Relaxed structures: Y2H2ClI3

In Y2H2ClI3, one Cl atom in 4 was replaced by Se or Br. All runs used one cell of 32 atoms, in which the atoms and the lattice relaxed.

Y2H2ClI3 (P3m1), relaxed in SCAN+rVV10 (VASP):
{"group": "P3m1", "cell": {"a": 3.931, "c": 14.844}, "sites": [["Cl", "1c", "2/3", "1/3", 0.6334], ["H", "1a", 0, 0, 0.5185], ["H", "1c", "2/3", "1/3", 0.9938], ["I", "1a", 0, 0, 0.1372], ["I", "1a", 0, 0, 0.8504], ["I", "1c", "2/3", "1/3", 0.377], ["Y", "1b", "1/3", "2/3", 0.5218], ["Y", "1b", "1/3", "2/3", 0.9936]]}

Y2H2ClI3 (P3m1), relaxed in HSE06+D3(BJ) (our DFT code):
{"group": "P3m1", "cell": {"a": 3.875, "c": 14.385}, "sites": [["Cl", "1c", "2/3", "1/3", 0.3648], ["H", "1b", "1/3", "2/3", 0.4834], ["H", "1c", "2/3", "1/3", 0.0047], ["I", "1b", "1/3", "2/3", 0.1513], ["I", "1b", "1/3", "2/3", 0.8582], ["I", "1c", "2/3", "1/3", 0.6275], ["Y", "1a", 0, 0, 0.0049], ["Y", "1a", 0, 0, 0.4796]]}

Se substituting for Cl in Y2H2ClI3 (P3m1), 1 in 4, spin-polarized, relaxed in r2SCAN+D3(BJ) (our DFT code):
{"group": "P3m1", "cell": {"a": 7.889, "c": 14.729}, "sites": [["Cl", "3d", 0.5011, 0.0021, 0.3661], ["H", "1a", 0, 0, 0.007], ["H", "1b", "1/3", "2/3", 0.4813], ["H", "3d", 0.3328, 0.1664, 0.4814], ["H", "3d", 0.5002, 0.0003, 0.0073], ["I", "1a", 0, 0, 0.6236], ["I", "1b", "1/3", "2/3", 0.1508], ["I", "1b", "1/3", "2/3", 0.8631], ["I", "3d", 0.3331, 0.1665, 0.151], ["I", "3d", 0.3332, 0.1666, 0.863], ["I", "3d", 0.5003, 0.0006, 0.6234], ["Se", "1a", 0, 0, 0.3592], ["Y", "1c", "2/3", "1/3", 0.0068], ["Y", "1c", "2/3", "1/3", 0.4783], ["Y", "3d", 0.1666, 0.3332, 0.0071], ["Y", "3d", 0.1675, 0.3349, 0.4766]]}

Se substituting for Cl in Y2H2ClI3 (P3m1), 1 in 4, spin-polarized, relaxed in rVV10 (our DFT code):
{"group": "P3m1", "cell": {"a": 7.941, "c": 14.676}, "sites": [["Cl", "3d", 0.5013, 0.0025, 0.364], ["H", "1a", 0, 0, 0.007], ["H", "1b", "1/3", "2/3", 0.4811], ["H", "3d", 0.334, 0.167, 0.4818], ["H", "3d", 0.5001, 0.0002, 0.0073], ["I", "1a", 0, 0, 0.6271], ["I", "1b", "1/3", "2/3", 0.1537], ["I", "1b", "1/3", "2/3", 0.8601], ["I", "3d", 0.3332, 0.1666, 0.86], ["I", "3d", 0.3333, 0.1666, 0.1535], ["I", "3d", 0.5002, 0.0004, 0.6263], ["Se", "1a", 0, 0, 0.356], ["Y", "1c", "2/3", "1/3", 0.0066], ["Y", "1c", "2/3", "1/3", 0.4784], ["Y", "3d", 0.1664, 0.3329, 0.4757], ["Y", "3d", 0.1665, 0.3331, 0.0072]]}

Se substituting for Cl in Y2H2ClI3 (P3m1), 1 in 4, spin-polarized, relaxed in r2SCAN+D3(BJ)-ATM (our DFT code):
{"group": "P3m1", "cell": {"a": 7.898, "c": 14.813}, "sites": [["Cl", "3d", 0.5011, 0.0021, 0.3668], ["H", "1a", 0, 0, 0.007], ["H", "1b", "1/3", "2/3", 0.4813], ["H", "3d", 0.3327, 0.1664, 0.4813], ["H", "3d", 0.5001, 0.0003, 0.0073], ["I", "1a", 0, 0, 0.6228], ["I", "1b", "1/3", "2/3", 0.15], ["I", "1b", "1/3", "2/3", 0.8638], ["I", "3d", 0.3331, 0.1665, 0.1503], ["I", "3d", 0.3333, 0.1666, 0.8638], ["I", "3d", 0.5003, 0.0006, 0.6226], ["Se", "1a", 0, 0, 0.36], ["Y", "1c", "2/3", "1/3", 0.0068], ["Y", "1c", "2/3", "1/3", 0.4783], ["Y", "3d", 0.1666, 0.3332, 0.0072], ["Y", "3d", 0.1675, 0.3351, 0.4767]]}

Se substituting for Cl in Y2H2ClI3 (P3m1), 1 in 4, spin-polarized, relaxed in SCAN+rVV10 (VASP):
{"group": "P3m1", "cell": {"a": 7.894, "c": 14.726}, "sites": [["Cl", "3d", 0.5008, 0.0015, 0.3663], ["H", "1a", 0, 0, 0.007], ["H", "1b", "1/3", "2/3", 0.4814], ["H", "3d", 0.3327, 0.1664, 0.4811], ["H", "3d", 0.5002, 0.0004, 0.0073], ["I", "1a", 0, 0, 0.6233], ["I", "1b", "1/3", "2/3", 0.151], ["I", "1b", "1/3", "2/3", 0.8629], ["I", "3d", 0.3331, 0.1665, 0.1514], ["I", "3d", 0.3332, 0.1666, 0.8628], ["I", "3d", 0.5003, 0.0006, 0.6236], ["Se", "1a", 0, 0, 0.3592], ["Y", "1c", "2/3", "1/3", 0.0066], ["Y", "1c", "2/3", "1/3", 0.4781], ["Y", "3d", 0.1666, 0.3332, 0.0071], ["Y", "3d", 0.1679, 0.3359, 0.4767]]}

Br substituting for Cl in Y2H2ClI3 (P3m1), 1 in 4, relaxed in r2SCAN+D3(BJ) (our DFT code):
{"group": "P3m1", "cell": {"a": 7.866, "c": 14.961}, "sites": [["Br", "1a", 0, 0, 0.3579], ["Cl", "3d", 0.0005, 0.5002, 0.3703], ["H", "1a", 0, 0, 0.0043], ["H", "1b", "1/3", "2/3", 0.4849], ["H", "3d", 0.0003, 0.5001, 0.0041], ["H", "3d", 0.3328, 0.1664, 0.4842], ["I", "1a", 0, 0, 0.6239], ["I", "1b", "1/3", "2/3", 0.1469], ["I", "1b", "1/3", "2/3", 0.8621], ["I", "3d", 0.3331, 0.1665, 0.862], ["I", "3d", 0.3343, 0.1672, 0.1461], ["I", "3d", 0.5003, 0.0005, 0.6249], ["Y", "1c", "2/3", "1/3", 0.0039], ["Y", "1c", "2/3", "1/3", 0.481], ["Y", "3d", 0.1667, 0.3335, 0.0044], ["Y", "3d", 0.1676, 0.3352, 0.4816]]}

Br substituting for Cl in Y2H2ClI3 (P3m1), 1 in 4, relaxed in rVV10 (our DFT code):
{"group": "P3m1", "cell": {"a": 7.924, "c": 14.855}, "sites": [["Br", "1a", 0, 0, 0.355], ["Cl", "3d", 0.0005, 0.5002, 0.3676], ["H", "1a", 0, 0, 0.0047], ["H", "1b", "1/3", "2/3", 0.4844], ["H", "3d", 0.0004, 0.5002, 0.0044], ["H", "3d", 0.3328, 0.1664, 0.4837], ["I", "1a", 0, 0, 0.6266], ["I", "1b", "1/3", "2/3", 0.1506], ["I", "1b", "1/3", "2/3", 0.8592], ["I", "3d", 0.3329, 0.1665, 0.8591], ["I", "3d", 0.3348, 0.1674, 0.1496], ["I", "3d", 0.5003, 0.0006, 0.6276], ["Y", "1c", "2/3", "1/3", 0.0041], ["Y", "1c", "2/3", "1/3", 0.4802], ["Y", "3d", 0.1668, 0.3335, 0.0049], ["Y", "3d", 0.1676, 0.3353, 0.481]]}

Br substituting for Cl in Y2H2ClI3 (P3m1), 1 in 4, relaxed in r2SCAN+D3(BJ)-ATM (our DFT code):
{"group": "P3m1", "cell": {"a": 7.874, "c": 15.051}, "sites": [["Br", "1a", 0, 0, 0.3586], ["Cl", "3d", 0.0005, 0.5002, 0.3712], ["H", "1a", 0, 0, 0.0042], ["H", "1b", "1/3", "2/3", 0.485], ["H", "3d", 0.0002, 0.5001, 0.004], ["H", "3d", 0.3327, 0.1664, 0.4843], ["I", "1a", 0, 0, 0.6232], ["I", "1b", "1/3", "2/3", 0.1459], ["I", "1b", "1/3", "2/3", 0.8628], ["I", "3d", 0.3331, 0.1665, 0.8627], ["I", "3d", 0.3342, 0.1671, 0.1452], ["I", "3d", 0.5003, 0.0005, 0.6243], ["Y", "1c", "2/3", "1/3", 0.0039], ["Y", "1c", "2/3", "1/3", 0.4812], ["Y", "3d", 0.1667, 0.3335, 0.0043], ["Y", "3d", 0.1676, 0.3351, 0.4817]]}

Br substituting for Cl in Y2H2ClI3 (P3m1), 1 in 4, relaxed in SCAN+rVV10 (VASP):
{"group": "P3m1", "cell": {"a": 7.869, "c": 14.971}, "sites": [["Br", "1a", 0, 0, 0.3582], ["Cl", "3d", 0.0006, 0.5003, 0.371], ["H", "1a", 0, 0, 0.0038], ["H", "1b", "1/3", "2/3", 0.4854], ["H", "3d", 0.0003, 0.5001, 0.0036], ["H", "3d", 0.3327, 0.1664, 0.4846], ["I", "1a", 0, 0, 0.6242], ["I", "1b", "1/3", "2/3", 0.1466], ["I", "1b", "1/3", "2/3", 0.8616], ["I", "3d", 0.333, 0.1665, 0.8615], ["I", "3d", 0.3343, 0.1672, 0.1459], ["I", "3d", 0.5003, 0.0005, 0.6253], ["Y", "1c", "2/3", "1/3", 0.0034], ["Y", "1c", "2/3", "1/3", 0.4813], ["Y", "3d", 0.1667, 0.3335, 0.004], ["Y", "3d", 0.1676, 0.3353, 0.482]]}

Br substituting for Cl in Y2H2ClI3 (P3m1), 1 in 4, relaxed in HSE06+D3(BJ) (our DFT code):
{"group": "P3m1", "cell": {"a": 7.757, "c": 14.471}, "sites": [["Br", "1a", 0, 0, 0.3555], ["Cl", "3d", 0.0005, 0.5003, 0.3674], ["H", "1a", 0, 0, 0.0037], ["H", "1b", "1/3", "2/3", 0.486], ["H", "3d", 0.0003, 0.5001, 0.0033], ["H", "3d", 0.3328, 0.1664, 0.4852], ["I", "1a", 0, 0, 0.628], ["I", "1b", "1/3", "2/3", 0.1499], ["I", "1b", "1/3", "2/3", 0.8581], ["I", "3d", 0.3329, 0.1664, 0.8579], ["I", "3d", 0.3348, 0.1674, 0.1488], ["I", "3d", 0.5003, 0.0007, 0.6289], ["Y", "1c", "2/3", "1/3", 0.0031], ["Y", "1c", "2/3", "1/3", 0.4812], ["Y", "3d", 0.1667, 0.3335, 0.0039], ["Y", "3d", 0.1676, 0.3352, 0.4821]]}
